Orthorhombic ZrNbTi2Si4 from first principles

The starting structure is that of TiSi (Pmm2), with 1/4 of the Ti replaced by Zr and 1/4 of the Ti replaced by Nb in one ordered arrangement.

The geometry is from r2SCAN (VASP, 450 eV cutoff) under symmetry constraints. Values from PBEsol (VASP) and the machine-learned potential PET-MAD-S 1.6 follow a separate relaxation.

Computing times, on virtual CPUs of a shared server
Method | k-points | One run
r2SCAN (VASP) | 11×5×9 | not given
r2SCAN (GPAW) | 11×5×9 | 3.4 min on 8 CPUs
PBEsol (VASP) | 11×5×9 | not given
revTPSS (VASP) | 11×5×9 | not given
PET-MAD-S 1.6 | n/a | under 1 s on 1 CPU
One run is the wall time to compute the 8-atom cell from scratch, at fixed geometry with those k-points, plus any analysis of its bands, orbitals and charges, which differs between methods.

A machine-learned potential finds that this structure, once disturbed, distorts and gains at least 265 meV per atom. The density of states is a broadened average over interpolated bands, and can be 20% or more from the value at the Fermi level itself.

The crystal is orthorhombic (Pmm2). Its primitive cell in POSCAR format:
ZrNbTi2Si4
1.0
3.6554 0 0
0 7.4712 0
0 0 4.6783
Si Ti Zr Nb
4 2 1 1
Direct
0 0.7487 0.5132
0 0.2513 0.5132
0.5 0.2579 0.1093
0.5 0.7421 0.1093
0.5 0.5 0.5827
0.5 0 0.506
0 0 0.9973
0 0.5 0.0748

Property | r2SCAN | PBEsol | PET-MAD-S 1.6
Formation energy (eV/atom) | −0.473 | −0.556 | −0.488
Volume per atom (Å³) | 15.97 | 15.33 | 15.96
Density of states at E_F (states/eV per atom) | 0.54 | 0.56 | n/a

It has no band gap in r2SCAN.

At 0 K, PET-MAD-S 1.6 finds it unstable, with imaginary vibration at the zone centre (down to 59i cm⁻¹).